Crystal record: Pb3Si2C3 (Pm)

Pb3Si2C3 was built from Ge3Si2C3 (Pm; itself made from Ge by substitution) by replacing Ge by Pb.

Method
PBEsol: plane-wave DFT (GPAW), gave the structure
PET-MAD-S 1.6: machine-learned potential, relaxed for itself

Computing times, on virtual CPUs of a shared server
Method | k-points | One run
PBEsol (GPAW) | 8×12×6 | 3.4 min on 8 CPUs
r2SCAN (VASP) | 8×12×6 | not given
PET-MAD-S 1.6 | n/a | under 1 s on 1 CPU
One run is the wall time to compute the 8-atom cell from scratch, at fixed geometry with those k-points, plus any analysis of its bands, orbitals and charges, which differs between methods.

An atom moved by 1.2 Å as the cell relaxed, so its bonds may not be those that it was built with. The cell's proportions changed by 45% as it relaxed. The density of states is a broadened average over interpolated bands, and can be 20% or more from the value at the Fermi level itself. The formation energy's elemental references include diamond-cubic C.

Structure
data_Pb3Si2C3
_symmetry_space_group_name_H-M 'Pm'
_symmetry_Int_Tables_number 6
_cell_length_a 5.709
_cell_length_b 3.747
_cell_length_c 8.3
_cell_angle_alpha 90
_cell_angle_beta 109.33
_cell_angle_gamma 90
loop_
_atom_site_label
_atom_site_fract_x
_atom_site_fract_y
_atom_site_fract_z
C1 0.2996 0 0.0825
C2 0.4779 0 0.2248
C3 0.1202 0.5 0.4914
Si1 0.1594 0.5 0.719
Si2 0.0788 0 0.8674
Pb1 0.6896 0.5 0.8628
Pb2 0.7814 0.5 0.2519
Pb3 0.3932 0 0.5003

Stability
At 0 K, PET-MAD-S 1.6 finds almost no stiffness against one strain. In PBEsol it is unstable against its elements.

Properties
Formation energy (eV/atom): PBEsol gives 0.843, PET-MAD-S 1.6 gives 0.782
Volume per atom (Å³): PBEsol gives 20.94, PET-MAD-S 1.6 gives 21.74
Density of states at E_F (states/eV per atom): PBEsol gives 0.29

It has no band gap in PBEsol.